Computed properties of MgCoIr2B (P4/mmm)

MgCoIr2B was built from MgCoNi2B (P4/mmm) by replacing Ni by Cu, then replacing Cu by Ir.

How was it computed?
Our DFT code relaxed the cell in r2SCAN, with our DFT code's soft PAW datasets, plane waves to 500 eV, Gaussian smearing of 0.1 eV. That geometry also served for RPA@r2SCAN (VASP). A copy was also relaxed with the hybrid HSE06 (our DFT code) and PBEsol (our DFT code).

Computing times, on virtual CPUs of a shared Intel Xeon server
Method | k-points | One run
r2SCAN (our DFT code) | 10×10×10 | 90 s on 1 CPU
r2SCAN (VASP) | 10×10×10 | not given
PBEsol (our DFT code) | 10×10×10 | 60 s on 1 CPU
r2SCAN (our DFT code, second run) | 10×10×10 | 50 s on 1 CPU
HSE06 (our DFT code) | 10×10×10 | 53 s on 8 CPUs
RPA@r2SCAN (VASP) | n/a | not given
PBEsol+DMFT (w2dynamics) | 14×14×14 | not given
One run is the wall time to compute the 5-atom cell from scratch, at fixed geometry with those k-points, plus any analysis of its bands, orbitals and charges, which differs between methods. The RPA's time for a cell covers about twenty starts of its program, on the primitive cell and several k-meshes, which count as one run. DMFT's k-points and times are for primitive cells, which can have fewer atoms, and one run covers its bands and all the iterations of its loop.

The properties listed below are for a state with no moment on Co. The RPA's numerical error is about 5 meV per atom in a crystal with a clear gap and 15 in one without, or at times three times that, so it doesn't resolve smaller differences. Its formation energies count from magnetic elements whose own energies can be 0.1 to 0.2 eV per atom off. HSE06 tends to make a metal's bands too wide and its moments too large, so a GGA is often nearer to measurement. The density of states is a broadened average over interpolated bands, and can be 20% or more from the value at the Fermi level itself.

What does the calculation predict?
Property | Method and value
Formation energy (eV/atom) | r2SCAN gives −0.207, HSE06 gives −0.191, PBEsol gives −0.200, RPA@r2SCAN gives −0.199
Volume per atom (Å³) | r2SCAN gives 12.74, HSE06 gives 12.59, PBEsol gives 12.64
Density of states at E_F (states/eV per atom) | r2SCAN gives 0.51, HSE06 gives 0.29, PBEsol gives 0.70
Highest phonon at Γ (cm⁻¹) | PBEsol gives 691

It has no band gap in r2SCAN, and the states at the Fermi level are mainly Co d and Ir d. It has none in HSE06 either. Dynamical mean-field theory (PBEsol+DMFT in w2dynamics; U = 7.3 eV and J = 0.88 eV on Co d) describes the paramagnet at 600 K. Such results depend on U and J. The paramagnet is a Fermi liquid. It has a mass enhancement of 1.9 and unscreened d moments of up to 0.8 μB.

What is known of its stability?
At 0 K, PBEsol finds no imaginary vibration at the zone centre.

Where are the atoms?
Tetragonal, P4/mmm (No. 123), with a = 4.070 Å, c = 3.844 Å
B 1d (1/2, 1/2, 1/2)
Mg 1a (0, 0, 0)
Co 1c (1/2, 1/2, 0)
Ir 2e (0, 1/2, 1/2)